Computed properties of Ti2NbCo (P4/mmm)

The starting structure is a calculated one from the Alexandria database (agm001116466).

Method
r2SCAN: meta-GGA DFT (VASP), gave the structure
PBEsol: plane-wave DFT (VASP), relaxed for itself
PET-OMat-S: machine-learned potential, relaxed for itself

Computing times, on virtual CPUs of a shared AMD EPYC server
Method | k-points | One run
r2SCAN (VASP) | 12×12×6 | not given
r2SCAN (GPAW) | 12×12×6 | 2.4 min on 8 CPUs
PBEsol (VASP) | 12×12×6 | not given
MVS (VASP) | 12×12×6 | not given
PET-OMat-S | n/a | under 1 s on 1 CPU
One run is the wall time to compute the 4-atom cell from scratch, at fixed geometry with those k-points, plus any analysis of its bands, orbitals and charges, which differs between methods.

The properties listed below are for a state with no moment on Co. The Fermi velocity is from interpolated bands, which at times puts it 10 to 20% too low. The density of states is a broadened average over interpolated bands, and can be 20% or more from the value at the Fermi level itself.

Structure
The crystal is tetragonal (P4/mmm). Its primitive cell in fractional coordinates:
a, b, c = 3.006, 3.006, 6.718 Å; α, β, γ = 90°, 90°, 90°
Ti 0 0 0.2835
Ti 0 0 0.7165
Co 0.5 0.5 0.5
Nb 0.5 0.5 0

Properties
Property | r2SCAN | PBEsol | PET-OMat-S
Formation energy (eV/atom) | −0.126 | −0.191 | −0.180
Volume per atom (Å³) | 15.18 | 14.70 | 15.40
Bulk modulus (GPa) | n/a | 165 | 147
Density of states at E_F (states/eV per atom) | 1.06 | 1.05 | n/a
Shear modulus (GPa) | n/a | 41 | 40
Debye temperature from elasticity (K) | n/a | 333 | 330
Highest phonon at Γ (cm⁻¹) | n/a | 284 | 268
Mean Fermi velocity (10⁵ m/s) | 2.8 | 2.9 | n/a

It has no band gap in r2SCAN, and the states at the Fermi level are mainly Ti d and Co d.

Stability
At 0 K, PBEsol finds no imaginary vibration at the zone centre.